Relaxed structures: CuNbO3

A uniaxial stress strained CuNbO3 along [100]. Positive strain is tensile. The atoms and the rest of the lattice relaxed, so that the only stress is the imposed one.

CuNbO3 (C2/m), relaxed in HSE06 (VASP):
{"group": "C2/m", "cell": {"a": 9.541, "b": 8.534, "c": 6.881, "beta": 91.67}, "sites": [["Cu", "4g", 0, 0.1655, 0], ["Cu", "4i", 0.2232, 0, 0.7948], ["Nb", "4h", 0, 0.201, 0.5], ["Nb", "4i", 0.246, 0, 0.2798], ["O", "4i", 0.1304, 0, 0.5556], ["O", "4i", 0.1968, 0.5, 0.9633], ["O", "8j", 0.0901, 0.1629, 0.2471], ["O", "8j", 0.1322, 0.338, 0.6054]]}

CuNbO3 (C2/m), +1.5% uniaxial strain along [100], relaxed in HSE06 (VASP):
{"group": "C2/m", "cell": {"a": 9.686, "b": 8.493, "c": 6.87, "beta": 91.96}, "sites": [["Cu", "4g", 0, 0.1663, 0], ["Cu", "4i", 0.2193, 0, 0.7968], ["Nb", "4h", 0, 0.2025, 0.5], ["Nb", "4i", 0.2438, 0, 0.2835], ["O", "4i", 0.1286, 0, 0.5564], ["O", "4i", 0.2024, 0.5, 0.9606], ["O", "8j", 0.0894, 0.1638, 0.248], ["O", "8j", 0.133, 0.3382, 0.6043]]}

CuNbO3 (C2/m), +1.5% uniaxial strain along [100], relaxed in PBEsol (VASP):
{"group": "C2/m", "cell": {"a": 9.685, "b": 8.524, "c": 6.752, "beta": 90.55}, "sites": [["Cu", "4g", 0, 0.1513, 0], ["Cu", "4i", 0.2101, 0, 0.799], ["Nb", "4h", 0, 0.2028, 0.5], ["Nb", "4i", 0.2474, 0, 0.2799], ["O", "4i", 0.127, 0, 0.5565], ["O", "4i", 0.1966, 0.5, 0.9728], ["O", "8j", 0.0919, 0.1639, 0.2419], ["O", "8j", 0.1332, 0.3383, 0.6057]]}

CuNbO3 (C2/m), +1.5% uniaxial strain along [100], relaxed in r2SCAN (VASP):
{"group": "C2/m", "cell": {"a": 9.675, "b": 8.51, "c": 6.743, "beta": 90.45}, "sites": [["Cu", "4g", 0, 0.1543, 0], ["Cu", "4i", 0.2153, 0, 0.2043], ["Nb", "4h", 0, 0.2029, 0.5], ["Nb", "4i", 0.2497, 0.5, 0.2743], ["O", "4i", 0.127, 0, 0.4433], ["O", "4i", 0.1887, 0.5, 0.0226], ["O", "8j", 0.0952, 0.1642, 0.7599], ["O", "8j", 0.1316, 0.3382, 0.3923]]}

CuNbO3 (C2/m), +3% uniaxial strain along [100], relaxed in HSE06 (VASP):
{"group": "C2/m", "cell": {"a": 9.83, "b": 8.452, "c": 6.856, "beta": 92.16}, "sites": [["Cu", "4g", 0, 0.1668, 0], ["Cu", "4i", 0.2159, 0, 0.7985], ["Nb", "4h", 0, 0.204, 0.5], ["Nb", "4i", 0.242, 0, 0.287], ["O", "4i", 0.127, 0, 0.5572], ["O", "4i", 0.2072, 0.5, 0.9582], ["O", "8j", 0.0889, 0.1646, 0.2488], ["O", "8j", 0.1335, 0.3384, 0.6035]]}

CuNbO3 (C2/m), +3% uniaxial strain along [100], relaxed in PBEsol (VASP):
{"group": "C2/m", "cell": {"a": 9.829, "b": 8.491, "c": 6.741, "beta": 90.81}, "sites": [["Cu", "4g", 0, 0.1519, 0], ["Cu", "4i", 0.2065, 0, 0.8009], ["Nb", "4h", 0, 0.2042, 0.5], ["Nb", "4i", 0.2454, 0, 0.2844], ["O", "4i", 0.1254, 0, 0.5572], ["O", "4i", 0.2025, 0.5, 0.9696], ["O", "8j", 0.091, 0.1644, 0.2429], ["O", "8j", 0.1339, 0.3383, 0.6046]]}

CuNbO3 (C2/m), +3% uniaxial strain along [100], relaxed in r2SCAN (VASP):
{"group": "C2/m", "cell": {"a": 9.818, "b": 8.472, "c": 6.735, "beta": 90.13}, "sites": [["Cu", "4g", 0, 0.1549, 0], ["Cu", "4i", 0.2121, 0, 0.2022], ["Nb", "4h", 0, 0.2042, 0.5], ["Nb", "4i", 0.2481, 0, 0.7213], ["O", "4i", 0.1254, 0, 0.4424], ["O", "4i", 0.1944, 0.5, 0.0261], ["O", "8j", 0.0941, 0.1649, 0.7589], ["O", "8j", 0.1325, 0.3383, 0.3936]]}

CuNbO3 (C2/m), +4.5% uniaxial strain along [100], relaxed in HSE06 (VASP):
{"group": "C2/m", "cell": {"a": 9.974, "b": 8.413, "c": 6.842, "beta": 92.38}, "sites": [["Cu", "4g", 0, 0.1672, 0], ["Cu", "4i", 0.2124, 0, 0.8005], ["Nb", "4h", 0, 0.2055, 0.5], ["Nb", "4i", 0.2403, 0, 0.2906], ["O", "4i", 0.1254, 0, 0.5581], ["O", "4i", 0.2119, 0.5, 0.9556], ["O", "8j", 0.0884, 0.1653, 0.2496], ["O", "8j", 0.134, 0.3386, 0.6027]]}

CuNbO3 (C2/m), +4.5% uniaxial strain along [100], relaxed in PBEsol (VASP):
{"group": "C2/m", "cell": {"a": 9.972, "b": 8.453, "c": 6.729, "beta": 91.08}, "sites": [["Cu", "4g", 0, 0.1526, 0], ["Cu", "4i", 0.2031, 0, 0.8029], ["Nb", "4h", 0, 0.2056, 0.5], ["Nb", "4i", 0.2436, 0, 0.2887], ["O", "4i", 0.1238, 0, 0.558], ["O", "4i", 0.2079, 0.5, 0.9664], ["O", "8j", 0.0902, 0.1649, 0.2438], ["O", "8j", 0.1344, 0.3384, 0.6036]]}

CuNbO3 (C2/m), +4.5% uniaxial strain along [100], relaxed in r2SCAN (VASP):
{"group": "C2/m", "cell": {"a": 9.961, "b": 8.439, "c": 6.731, "beta": 90.27}, "sites": [["Cu", "4g", 0, 0.1557, 0], ["Cu", "4i", 0.208, 0, 0.8001], ["Nb", "4h", 0, 0.2056, 0.5], ["Nb", "4i", 0.2458, 0, 0.2836], ["O", "4i", 0.124, 0, 0.5583], ["O", "4i", 0.2009, 0.5, 0.97], ["O", "8j", 0.0928, 0.1655, 0.2425], ["O", "8j", 0.1333, 0.3383, 0.6053]]}

CuNbO3 (C2/m), +4.5% uniaxial strain along [100], other dimensions held, relaxed in HSE06 (VASP):
{"group": "C2/m", "cell": {"a": 9.972, "b": 8.534, "c": 6.88, "beta": 91.67}, "sites": [["Cu", "4g", 0, 0.1634, 0], ["Cu", "4i", 0.2098, 0, 0.8023], ["Nb", "4h", 0, 0.2055, 0.5], ["Nb", "4i", 0.2418, 0, 0.2946], ["O", "4i", 0.126, 0, 0.5584], ["O", "4i", 0.2161, 0.5, 0.9537], ["O", "8j", 0.0879, 0.1624, 0.2509], ["O", "8j", 0.1327, 0.3388, 0.6023]]}

CuNbO3 (C2/m), +4.5% uniaxial strain along [100], other dimensions held, relaxed in PBEsol (VASP):
{"group": "C2/m", "cell": {"a": 9.972, "b": 8.552, "c": 6.76, "beta": 90.22}, "sites": [["Cu", "4g", 0, 0.1502, 0], ["Cu", "4i", 0.2013, 0, 0.8034], ["Nb", "4h", 0, 0.2057, 0.5], ["Nb", "4i", 0.2452, 0, 0.2919], ["O", "4i", 0.1242, 0, 0.5581], ["O", "4i", 0.2119, 0.5, 0.9656], ["O", "8j", 0.0898, 0.1621, 0.2442], ["O", "8j", 0.1331, 0.3385, 0.6036]]}

CuNbO3 (C2/m), +4.5% uniaxial strain along [100], other dimensions held, relaxed in r2SCAN (VASP):
{"group": "C2/m", "cell": {"a": 9.962, "b": 8.54, "c": 6.749, "beta": 90.82}, "sites": [["Cu", "4g", 0, 0.1527, 0], ["Cu", "4i", 0.2065, 0, 0.2], ["Nb", "4h", 0, 0.2059, 0.5], ["Nb", "4i", 0.2478, 0, 0.7132], ["O", "4i", 0.1243, 0, 0.4419], ["O", "4i", 0.2046, 0.5, 0.0299], ["O", "8j", 0.0928, 0.1627, 0.7574], ["O", "8j", 0.1318, 0.3384, 0.3947]]}
